Crystal record: Ca4In4Sb3As (R3m)

Ca4In4Sb3As was derived from CaInSb (R3m; itself made from CaGe2 by substitution) by replacing 25% of the Sb by As in an ordered pattern.

Method
PBEsol: plane-wave DFT, gave the structure
PET-OMAD-S: machine-learned potential, relaxed for itself

Computing times, on virtual CPUs of a shared Intel Xeon (Granite Rapids) server
Method | k-points | One run
PBEsol | 4×4×4 | 43 s on 1 CPU
PET-OMAD-S | n/a | under 1 s on 1 CPU
One run is the wall time to compute the 12-atom cell from scratch, at fixed geometry with those k-points, plus any analysis of its bands, orbitals and charges, which differs between methods.

In PBEsol, the valence edge lies off the points of symmetry and was only roughly located, which at times puts the hole mass 10% or more off.

Structure
The crystal is trigonal, R3m (No. 160, hexagonal axes), with a = 8.646 Å, c = 16.443 Å. Its sites are Ca 9b (0.5016, 0.0033, 0.0005), 3a (0, 0, 0.0147); In 9b (0.5192, 0.0383, 0.2063), 3a (0, 0, 0.2119); As 3a (0, 0, 0.7682); Sb 9b (0.1708, 0.3416, 0.1282).

Stability
At 0 K, PBEsol finds no imaginary vibration at the zone centre. Its PBEsol energy of mixing from CaInSb and CaInAs in the R3m structure is +4 meV/atom.

Properties
Band gap (eV): PBEsol gives 0.33
Formation energy (eV/atom): PBEsol gives −0.571, PET-OMAD-S gives −0.579
Volume per atom (Å³): PBEsol gives 29.57, PET-OMAD-S gives 29.48
Bulk modulus (GPa): PBEsol gives 40, PET-OMAD-S gives 39
Harmonic-mean electron mass (m_e): PBEsol gives 0.721
Harmonic-mean hole mass (m_e): PBEsol gives 0.49
Shear modulus (GPa): PBEsol gives 24, PET-OMAD-S gives 29
Debye temperature from elasticity (K): PBEsol gives 236, PET-OMAD-S gives 255

In PBEsol the gap is indirect; the conduction edge is mainly Ca d and In p.